KLaRu2S6 (P4/mmm)

This crystal was built from KLaRu2O6 (P4/mmm; itself made from SrRuO3 by substitution) by replacing O by S.

We optimised the atoms and lattice with plane-wave PBE in VASP, keeping the symmetry. For comparison we relaxed it with the machine-learned potential MACE-MPA-0.

Computing times, on virtual CPUs of a shared server
Method | k-points | One run
PBE (VASP) | 7×7×4 | 3.8 min on 8 CPUs
MACE-MPA-0 | n/a | under 1 s on 1 CPU
One run is the wall time to compute the 10-atom cell from scratch, at fixed geometry with those k-points, plus any analysis of its bands, orbitals and charges, which differs between methods.

A machine-learned potential finds that this structure, once disturbed, distorts and gains at least 48 meV per atom. The density of states is a broadened average over interpolated bands, and can be 20% or more from the value at the Fermi level itself. In a related crystal, the spin moment per atom still moved on a denser k-mesh. The formation energy's elemental references include the S8 molecule. The spins were started parallel, and another order may lie lower.

Formation energy (eV/atom): PBE gives −0.698, MACE-MPA-0 gives −0.758
Spin moment per atom (μB): PBE gives 0.31
Volume per atom (Å³): PBE gives 20.76, MACE-MPA-0 gives 20.69
Bulk modulus (GPa): MACE-MPA-0 gives 84
Density of states at E_F (states/eV per atom): PBE gives 0.80

It has no band gap in PBE, and the states at the Fermi level are mainly Ru d and S p. Local-orbital vdW-DF-cx in the program SIESTA disagrees on the density of states at E_F, giving 1.04 states/eV per atom.

At 0 K, MACE-MPA-0 finds it unstable, with imaginary vibration at the zone centre (down to 46i cm⁻¹).

The crystal is tetragonal (P4/mmm). Its primitive cell in POSCAR format:
KLaRu2S6
1.0
0 4.6503 0
0 0 4.6503
9.599 0 0
S K Ru La
6 1 2 1
Direct
0 0 0
0 0.5 0.7111
0.5 0 0.7111
0 0 0.5
0 0.5 0.2889
0.5 0 0.2889
0.5 0.5 0
0 0 0.7726
0 0 0.2274
0.5 0.5 0.5